Crystal record: YZnSi (I41md)

This crystal was derived from LaZnSi (I41md) by replacing La by Y.

The geometry is from r2SCAN (500 eV cutoff) under symmetry constraints. Values from the hybrid HSE06 follow a separate relaxation.

Computing times, on virtual CPUs of a shared AMD EPYC server
Method | k-points | One run
r2SCAN | 9×9×9 | 53 s on 1 CPU
r2SCAN+D3(BJ)-ATM+SOC | 9×9×9 | 1.7 min on 1 CPU
HSE06 | 7×7×7 | 79 s on 4 CPUs
HISS | 7×7×7 | 63 s on 4 CPUs
One run is the wall time to compute the 6-atom cell from scratch, at fixed geometry with those k-points, plus any analysis of its bands, orbitals and charges, which differs between methods.

The plasma energy is the unscreened one, from the bands' slopes on the Fermi surface, which was sampled on a fine grid of its own, and not on the k-mesh. It is not the plasmon's energy, which is shifted by transitions between bands. Among metals that have been measured, Drude fits to optical data mostly come within 10% of such values for simple and noble metals. They are up to about 40% lower for transition metals and their compounds, and lower still for strongly correlated ones. The mean over directions is a root mean square. The resistivity is only the part that phonons cause in a perfect, ordered crystal, by the Boltzmann equation with harmonic phonons and no thermal expansion. In tests, half of 74 compounds measured 1.1 to 2 times r2SCAN's value, or 1.2 to 2.1 times PBEsol's, in part from their defects. A quarter measured more, carbides often several times as much, and a few about a third less than was computed. The mean over directions is the inverse of the mean conductivity, and is near a polycrystal's value. HSE06 tends to make a metal's bands too wide and its moments too large, so a GGA is often nearer to measurement.

The crystal is tetragonal (I41md). Its primitive cell in JSON:
{"lattice_angstrom": [[0.0, -4.0693, 0.0], [-4.0693, 0.0, 0.0], [2.0346, -2.0346, -7.1046]], "species": ["Si", "Si", "Zn", "Zn", "Y", "Y"], "fractional": [[0.5829, 0.4171, 0.8343], [0.3329, 0.1671, 0.3343], [0.4173, 0.5827, 0.1654], [0.1673, 0.3327, 0.6654], [0.9999, 0.0001, 0.0002], [0.7499, 0.7501, 0.5002]]}

Formation energy (eV/atom): r2SCAN gives −0.724, HSE06 gives −0.693
Volume per atom (Å³): r2SCAN gives 19.61, HSE06 gives 19.80
Resistivity from phonons at 300 K (mean over directions), in μΩ cm: r2SCAN gives 26.4
Drude plasma energy (mean over directions), in eV: r2SCAN gives 4.20

It has no band gap in r2SCAN, and the states at the Fermi level are mainly Y d. It has none in HSE06 or HISS either.

At 0 K, r2SCAN finds no imaginary vibration in a supercell of 162 atoms.